Cubic Li12Bi3Sb from first principles

This crystal was built from Li3Sb (Fm-3m) by replacing 75% of the Sb by Bi in an ordered pattern.

Method
VASP relaxed the cell in r2SCAN, with PBE PAW potentials (Li_sv, Sb, Bi_d), a 520 eV cutoff, Gaussian smearing of 0.02 eV. A copy was also relaxed with PBEsol (VASP) and the machine-learned potential MACE-MPA-0.

Computing times, on virtual CPUs of a shared Intel Xeon server
Method | k-points | One run
r2SCAN (VASP) | 4×4×4 | not given
r2SCAN (GPAW) | 4×4×4 | 5.3 min on 2 CPUs
PBEsol (VASP) | 4×4×4 | not given
HSE06@PBE (GPAW) | 2×2×2 | 78 s on 2 CPUs
MACE-MPA-0 | n/a | under 1 s on 1 CPU
One run is the wall time to compute the 16-atom cell from scratch, at fixed geometry with those k-points, plus any analysis of its bands, orbitals and charges, which differs between methods.

Spin-orbit coupling is left out of the properties listed below, though the crystal holds Bi and Sb.

Structure
The crystal is cubic (Pm-3m). Its primitive cell in extended XYZ format, in Å:
16
Lattice="-6.6407 0 0 0 0 6.6407 0 6.6407 0" pbc="T T T"
Li -3.32 3.32 3.32
Li -3.32 0 0
Li 0 0 3.32
Li 0 3.32 0
Li -1.672 4.992 4.969
Li -1.672 1.649 1.672
Li -4.969 1.649 4.969
Li -4.969 4.992 1.672
Li -4.969 1.649 1.672
Li -4.969 4.992 4.969
Li -1.672 4.992 1.672
Li -1.672 1.649 4.969
Bi 0 0 0
Bi 0 3.32 3.32
Bi -3.32 3.32 0
Sb -3.32 0 3.32

Stability
At 0 K, PBEsol finds no imaginary vibration at the zone centre.

Properties
Band gap (eV): r2SCAN gives 0.83, PBEsol gives 0.39
Formation energy (eV/atom): r2SCAN gives −0.674, PBEsol gives −0.590, MACE-MPA-0 gives −0.563
Volume per atom (Å³): r2SCAN gives 18.30, PBEsol gives 18.02, MACE-MPA-0 gives 18.62
Bulk modulus (GPa): PBEsol gives 31, MACE-MPA-0 gives 28
Harmonic-mean electron mass (m_e): r2SCAN gives 0.344, PBEsol gives 0.344

In r2SCAN the gap is nearly direct in this ordered cell; the valence edge is mainly Bi p and Sb p.